Relaxed structures: W3MoS5Se3

A uniaxial stress strained W3MoS5Se3 along [11-20]. Positive strain is tensile. The atoms and the rest of the lattice relaxed, so that the only stress is the imposed one.

W3MoS5Se3 (P3m1), relaxed in r2SCAN+D3(BJ):
{"group": "P3m1", "cell": {"a": 3.216, "c": 25.295}, "sites": [["Mo", "1b", "1/3", "2/3", 0.1243], ["S", "1b", "1/3", "2/3", 0.3062], ["S", "1b", "1/3", "2/3", 0.9424], ["S", "1c", "2/3", "1/3", 0.0634], ["S", "1c", "2/3", "1/3", 0.1851], ["S", "1c", "2/3", "1/3", 0.69], ["Se", "1b", "1/3", "2/3", 0.4341], ["Se", "1b", "1/3", "2/3", 0.8144], ["Se", "1c", "2/3", "1/3", 0.5621], ["W", "1b", "1/3", "2/3", 0.6294], ["W", "1c", "2/3", "1/3", 0.3668], ["W", "1c", "2/3", "1/3", 0.8818]]}

W3MoS5Se3 (P3m1), relaxed in rVV10:
{"group": "P3m1", "cell": {"a": 3.265, "c": 25.472}, "sites": [["Mo", "1b", "1/3", "2/3", 0.1242], ["S", "1b", "1/3", "2/3", 0.3052], ["S", "1b", "1/3", "2/3", 0.9432], ["S", "1c", "2/3", "1/3", 0.0629], ["S", "1c", "2/3", "1/3", 0.1855], ["S", "1c", "2/3", "1/3", 0.6908], ["Se", "1b", "1/3", "2/3", 0.4345], ["Se", "1b", "1/3", "2/3", 0.814], ["Se", "1c", "2/3", "1/3", 0.5614], ["W", "1b", "1/3", "2/3", 0.6297], ["W", "1c", "2/3", "1/3", 0.3663], ["W", "1c", "2/3", "1/3", 0.8822]]}

W3MoS5Se3 (P3m1), relaxed in HSE06+D3(BJ):
{"group": "P3m1", "cell": {"a": 3.161, "c": 24.299}, "sites": [["Mo", "1b", "1/3", "2/3", 0.1244], ["S", "1b", "1/3", "2/3", 0.3044], ["S", "1b", "1/3", "2/3", 0.9445], ["S", "1c", "2/3", "1/3", 0.0612], ["S", "1c", "2/3", "1/3", 0.1875], ["S", "1c", "2/3", "1/3", 0.6923], ["Se", "1b", "1/3", "2/3", 0.4378], ["Se", "1b", "1/3", "2/3", 0.811], ["Se", "1c", "2/3", "1/3", 0.5589], ["W", "1b", "1/3", "2/3", 0.6291], ["W", "1c", "2/3", "1/3", 0.3677], ["W", "1c", "2/3", "1/3", 0.8812]]}

W3MoS5Se3 (P3m1), -0.8% uniaxial strain along [11-20], relaxed in r2SCAN+D3(BJ):
{"group": "Cm", "cell": {"a": 5.579, "b": 3.19, "c": 25.325, "beta": 90.0}, "sites": [["Mo", "2a", 0.1667, 0.5, 0.8757], ["S", "2a", 0.1659, 0.5, 0.6939], ["S", "2a", 0.1659, 0.5, 0.0576], ["S", "2a", 0.3339, 0, 0.8149], ["S", "2a", 0.3339, 0, 0.9366], ["S", "2a", 0.3342, 0, 0.3099], ["Se", "2a", 0.166, 0.5, 0.5658], ["Se", "2a", 0.166, 0.5, 0.1856], ["Se", "2a", 0.3342, 0, 0.438], ["W", "2a", 0.1669, 0.5, 0.3706], ["W", "2a", 0.3332, 0, 0.6332], ["W", "2a", 0.3332, 0, 0.1182]]}

W3MoS5Se3 (P3m1), -0.8% uniaxial strain along [11-20], relaxed in rVV10:
{"group": "Cm", "cell": {"a": 5.665, "b": 3.239, "c": 25.509, "beta": 90.0}, "sites": [["Mo", "2a", 0.1666, 0.5, 0.8758], ["S", "2a", 0.166, 0.5, 0.6948], ["S", "2a", 0.166, 0.5, 0.0567], ["S", "2a", 0.3337, 0, 0.8145], ["S", "2a", 0.3338, 0, 0.9371], ["S", "2a", 0.3342, 0, 0.3092], ["Se", "2a", 0.166, 0.5, 0.5654], ["Se", "2a", 0.1661, 0.5, 0.1861], ["Se", "2a", 0.3341, 0, 0.4386], ["W", "2a", 0.1669, 0.5, 0.3703], ["W", "2a", 0.3333, 0, 0.6337], ["W", "2a", 0.3333, 0, 0.1178]]}

W3MoS5Se3 (P3m1), -0.8% uniaxial strain along [11-20], relaxed in HSE06+D3(BJ):
{"group": "Cm", "cell": {"a": 5.483, "b": 3.136, "c": 24.317, "beta": 90.02}, "sites": [["Mo", "2a", 0.1671, 0.5, 0.1244], ["S", "2a", 0.1657, 0.5, 0.3043], ["S", "2a", 0.166, 0.5, 0.9445], ["S", "2a", 0.334, 0, 0.6925], ["S", "2a", 0.3342, 0, 0.0611], ["S", "2a", 0.3344, 0, 0.1876], ["Se", "2a", 0.1658, 0.5, 0.8109], ["Se", "2a", 0.166, 0.5, 0.4379], ["Se", "2a", 0.3337, 0, 0.5589], ["W", "2a", 0.1666, 0.5, 0.6291], ["W", "2a", 0.3331, 0, 0.3677], ["W", "2a", 0.3332, 0, 0.8812]]}

W3MoS5Se3 (P3m1), +0.8% uniaxial strain along [11-20], relaxed in r2SCAN+D3(BJ):
{"group": "Cm", "cell": {"a": 5.56, "b": 3.241, "c": 25.265, "beta": 90.0}, "sites": [["Mo", "2a", 0.3341, 0, 0.8757], ["S", "2a", 0.1676, 0.5, 0.3101], ["S", "2a", 0.1679, 0.5, 0.815], ["S", "2a", 0.168, 0.5, 0.9365], ["S", "2a", 0.3321, 0, 0.6937], ["S", "2a", 0.3322, 0, 0.0577], ["Se", "2a", 0.1676, 0.5, 0.4379], ["Se", "2a", 0.3322, 0, 0.5659], ["Se", "2a", 0.3323, 0, 0.1855], ["W", "2a", 0.1661, 0.5, 0.6332], ["W", "2a", 0.1662, 0.5, 0.1182], ["W", "2a", 0.3337, 0, 0.3706]]}

W3MoS5Se3 (P3m1), +0.8% uniaxial strain along [11-20], relaxed in rVV10:
{"group": "Cm", "cell": {"a": 5.645, "b": 3.291, "c": 25.434, "beta": 90.0}, "sites": [["Mo", "2a", 0.3344, 0, 0.8758], ["S", "2a", 0.1678, 0.5, 0.3093], ["S", "2a", 0.1682, 0.5, 0.937], ["S", "2a", 0.1682, 0.5, 0.8146], ["S", "2a", 0.3319, 0, 0.6947], ["S", "2a", 0.332, 0, 0.0568], ["Se", "2a", 0.1677, 0.5, 0.4385], ["Se", "2a", 0.332, 0, 0.5655], ["Se", "2a", 0.3321, 0, 0.186], ["W", "2a", 0.1659, 0.5, 0.6337], ["W", "2a", 0.166, 0.5, 0.1178], ["W", "2a", 0.3338, 0, 0.3703]]}

W3MoS5Se3 (P3m1), +0.8% uniaxial strain along [11-20], relaxed in HSE06+D3(BJ):
{"group": "Cm", "cell": {"a": 5.466, "b": 3.186, "c": 24.267, "beta": 90.01}, "sites": [["Mo", "2a", 0.3335, 0, 0.8756], ["S", "2a", 0.1672, 0.5, 0.8126], ["S", "2a", 0.1674, 0.5, 0.9387], ["S", "2a", 0.1677, 0.5, 0.3077], ["S", "2a", 0.3324, 0, 0.0557], ["S", "2a", 0.3325, 0, 0.6955], ["Se", "2a", 0.1678, 0.5, 0.441], ["Se", "2a", 0.3324, 0, 0.5622], ["Se", "2a", 0.3326, 0, 0.189], ["W", "2a", 0.1664, 0.5, 0.6323], ["W", "2a", 0.1664, 0.5, 0.1188], ["W", "2a", 0.3338, 0, 0.3709]]}

W3MoS5Se3 (P3m1), +1.6% uniaxial strain along [11-20], relaxed in r2SCAN+D3(BJ):
{"group": "Cm", "cell": {"a": 5.55, "b": 3.267, "c": 25.234, "beta": 90.0}, "sites": [["Mo", "2a", 0.3346, 0, 0.8757], ["S", "2a", 0.1687, 0.5, 0.3101], ["S", "2a", 0.1689, 0.5, 0.815], ["S", "2a", 0.1689, 0.5, 0.9365], ["S", "2a", 0.3311, 0, 0.6936], ["S", "2a", 0.3312, 0, 0.0578], ["Se", "2a", 0.1686, 0.5, 0.4378], ["Se", "2a", 0.3312, 0, 0.566], ["Se", "2a", 0.3313, 0, 0.1854], ["W", "2a", 0.1657, 0.5, 0.6332], ["W", "2a", 0.1658, 0.5, 0.1182], ["W", "2a", 0.3341, 0, 0.3706]]}

W3MoS5Se3 (P3m1), +1.6% uniaxial strain along [11-20], relaxed in rVV10:
{"group": "Cm", "cell": {"a": 5.635, "b": 3.317, "c": 25.397, "beta": 90.0}, "sites": [["Mo", "2a", 0.3349, 0, 0.8758], ["S", "2a", 0.1689, 0.5, 0.3093], ["S", "2a", 0.1693, 0.5, 0.937], ["S", "2a", 0.1693, 0.5, 0.8146], ["S", "2a", 0.3308, 0, 0.6946], ["S", "2a", 0.3309, 0, 0.0569], ["Se", "2a", 0.1688, 0.5, 0.4385], ["Se", "2a", 0.3309, 0, 0.5655], ["Se", "2a", 0.331, 0, 0.186], ["W", "2a", 0.1654, 0.5, 0.6337], ["W", "2a", 0.1655, 0.5, 0.1178], ["W", "2a", 0.3343, 0, 0.3703]]}

W3MoS5Se3 (P3m1), +1.6% uniaxial strain along [11-20], relaxed in HSE06+D3(BJ):
{"group": "Cm", "cell": {"a": 5.457, "b": 3.212, "c": 24.241, "beta": 90.02}, "sites": [["Mo", "2a", 0.3339, 0, 0.8756], ["S", "2a", 0.1682, 0.5, 0.8126], ["S", "2a", 0.1684, 0.5, 0.9386], ["S", "2a", 0.1685, 0.5, 0.3078], ["S", "2a", 0.3314, 0, 0.0558], ["S", "2a", 0.3315, 0, 0.6954], ["Se", "2a", 0.1686, 0.5, 0.4409], ["Se", "2a", 0.3315, 0, 0.5623], ["Se", "2a", 0.3317, 0, 0.1889], ["W", "2a", 0.1661, 0.5, 0.6323], ["W", "2a", 0.1662, 0.5, 0.1188], ["W", "2a", 0.3339, 0, 0.3709]]}

W3MoS5Se3 (P3m1), +1.6% uniaxial strain along [11-20], other dimensions held, relaxed in r2SCAN+D3(BJ):
{"group": "Cm", "cell": {"a": 5.57, "b": 3.267, "c": 25.295, "beta": 90.0}, "sites": [["Mo", "2a", 0.3341, 0, 0.1243], ["S", "2a", 0.1682, 0.5, 0.0637], ["S", "2a", 0.1682, 0.5, 0.1848], ["S", "2a", 0.1682, 0.5, 0.6897], ["S", "2a", 0.3316, 0, 0.3066], ["S", "2a", 0.3319, 0, 0.942], ["Se", "2a", 0.1681, 0.5, 0.5624], ["Se", "2a", 0.3317, 0, 0.4338], ["Se", "2a", 0.332, 0, 0.8148], ["W", "2a", 0.1659, 0.5, 0.3669], ["W", "2a", 0.1662, 0.5, 0.8818], ["W", "2a", 0.3339, 0, 0.6294]]}

W3MoS5Se3 (P3m1), +1.6% uniaxial strain along [11-20], other dimensions held, relaxed in rVV10:
{"group": "Cm", "cell": {"a": 5.655, "b": 3.317, "c": 25.472, "beta": 90.0}, "sites": [["Mo", "2a", 0.3342, 0, 0.1242], ["S", "2a", 0.1683, 0.5, 0.6904], ["S", "2a", 0.1683, 0.5, 0.0632], ["S", "2a", 0.1683, 0.5, 0.1852], ["S", "2a", 0.3316, 0, 0.3056], ["S", "2a", 0.3318, 0, 0.9429], ["Se", "2a", 0.1682, 0.5, 0.5618], ["Se", "2a", 0.3316, 0, 0.4342], ["Se", "2a", 0.3319, 0, 0.8143], ["W", "2a", 0.1659, 0.5, 0.3663], ["W", "2a", 0.1661, 0.5, 0.8822], ["W", "2a", 0.3339, 0, 0.6297]]}

W3MoS5Se3 (P3m1), +1.6% uniaxial strain along [11-20], other dimensions held, relaxed in HSE06+D3(BJ):
{"group": "Cm", "cell": {"a": 5.475, "b": 3.212, "c": 24.289, "beta": 90.0}, "sites": [["Mo", "2a", 0.3339, 0, 0.1244], ["S", "2a", 0.1681, 0.5, 0.692], ["S", "2a", 0.1681, 0.5, 0.0616], ["S", "2a", 0.1681, 0.5, 0.1873], ["S", "2a", 0.3318, 0, 0.944], ["S", "2a", 0.3319, 0, 0.3049], ["Se", "2a", 0.168, 0.5, 0.5592], ["Se", "2a", 0.3318, 0, 0.8112], ["Se", "2a", 0.332, 0, 0.4376], ["W", "2a", 0.1662, 0.5, 0.8811], ["W", "2a", 0.1663, 0.5, 0.3678], ["W", "2a", 0.3337, 0, 0.6291]]}
